Crystal record: Re5In (Cmmm)

Re5In was modelled from Mn5Ga (Cmmm) by replacing Mn by Re, then replacing Ga by In.

Method
The geometry is from PBEsol (our DFT code, 420 eV cutoff) under symmetry constraints. Single-point runs followed with the hybrid HSE06 (VASP). Values from the machine-learned potential SevenNet-l3i5 follow a separate relaxation.

Computing times, on virtual CPUs of a shared AMD EPYC server
Method | k-points | One run
PBEsol (our DFT code) | 10×10×9 | 46 s on 1 CPU
r2SCAN (our DFT code) | 10×10×9 | 28 s on 1 CPU
MS-B86bl (VASP) | 10×10×9 | not given
HSE06 (VASP) | 8×8×8 | not given
SevenNet-l3i5 | n/a | under 1 s on 1 CPU
One run is the wall time to compute the 6-atom cell from scratch, at fixed geometry with those k-points, plus any analysis of its bands, orbitals and charges, which differs between methods. HSE06 (VASP) takes its exact exchange from every second k-point along each axis.

A machine-learned potential finds that this structure, once disturbed, distorts and gains at least 10 meV per atom. PBEsol: This metal's phonons change too much with the k-mesh or smearing to give. HSE06 tends to make a metal's bands too wide and its moments too large, so a GGA is often nearer to measurement. The density of states is a broadened average over interpolated bands, and can be 20% or more from the value at the Fermi level itself.

Structure
The crystal is orthorhombic (Cmmm). Its primitive cell in extended XYZ format, in Å:
6
Lattice="4.5766 4.0595 0 -6.1049 -0.3927 0 0 0 3.9977" pbc="T T T"
Re 0 0 0
Re 1.068 2.597 0
Re -2.597 1.07 0
Re 2.682 3.27 1.999
Re -4.211 0.397 1.999
In -0.764 1.833 1.999

Properties
Formation energy (eV/atom): PBEsol gives 0.363, SevenNet-l3i5 gives 0.339
Volume per atom (Å³): PBEsol gives 15.32, SevenNet-l3i5 gives 15.98
Bulk modulus (GPa): PBEsol gives 298, SevenNet-l3i5 gives 265
Density of states at E_F (states/eV per atom): PBEsol gives 0.99, HSE06 gives 0.66
Shear modulus (GPa): PBEsol gives 86, SevenNet-l3i5 gives 55
Debye temperature from elasticity (K): PBEsol gives 288, SevenNet-l3i5 gives 233

It has no band gap in PBEsol, and the states at the Fermi level are mainly Re d. It has none in HSE06 either. The hybrid HSE06 in our DFT code has no result, as it relaxes the parent to another structure.

Stability
At 0 K, SevenNet-l3i5 finds it unstable, with imaginary vibration in a supercell of 48 atoms (down to 42i cm⁻¹). In PBEsol it is unstable against its elements.